Relaxed structures: Rb2TaNbO6

Shear strain was applied to Rb2TaNbO6 between [110] and [001]. The strain is the decrease of the right angle between them, in hundredths of a radian. Only the atoms relaxed in the strained cells.

Rb2TaNbO6 (P4/mmm), +1.8% shear strain between [110] and [001], relaxed in PBE (VASP):
{"group": "C2/m", "cell": {"a": 5.755, "b": 5.755, "c": 8.139, "beta": 91.03}, "sites": [["Nb", "2d", 0, 0.5, 0.5], ["O", "4e", 0.25, 0.25, 0], ["O", "4f", 0.25, 0.25, 0.5], ["O", "4i", 0.0001, 0.5, 0.2501], ["Rb", "4i", 0, 0, 0.2511], ["Ta", "2b", 0, 0.5, 0]]}

Rb2TaNbO6 (P4/mmm), +3.6% shear strain between [110] and [001], relaxed in PBE (VASP):
{"group": "C2/m", "cell": {"a": 5.756, "b": 5.755, "c": 8.14, "beta": 92.06}, "sites": [["Nb", "2d", 0, 0.5, 0.5], ["O", "4e", 0.25, 0.25, 0], ["O", "4f", 0.25, 0.25, 0.5], ["O", "4i", 0.0001, 0.5, 0.2501], ["Rb", "4i", 0, 0, 0.2511], ["Ta", "2b", 0, 0.5, 0]]}

Rb2TaNbO6 (P4/mmm), +5.4% shear strain between [110] and [001], relaxed in PBE (VASP):
{"group": "C2/m", "cell": {"a": 5.757, "b": 5.755, "c": 8.142, "beta": 93.09}, "sites": [["Nb", "2d", 0, 0.5, 0.5], ["O", "4e", 0.25, 0.25, 0], ["O", "4f", 0.25, 0.25, 0.5], ["O", "4i", 0.0002, 0.5, 0.2501], ["Rb", "4i", 0, 0, 0.2511], ["Ta", "2b", 0, 0.5, 0]]}
